Relaxed structures: Sn5STe4

In Sn5STe4, every Sn atom was replaced by Ge or Hg. Each began in the structure of Sn5STe4, and the atoms and the lattice relaxed within its symmetry.

Hg5STe4 (I4/mmm), held on the lattice of Sn5STe4, relaxed in PBE (VASP):
{"group": "I4/mmm", "cell": {"a": 4.466, "c": 31.49}, "sites": [["Hg", "2a", 0, 0, 0], ["Hg", "4e", 0, 0, 0.2056], ["Hg", "4e", 0, 0, 0.4128], ["S", "2b", 0, 0, 0.5], ["Te", "4e", 0, 0, 0.0889], ["Te", "4e", 0, 0, 0.3056]]}
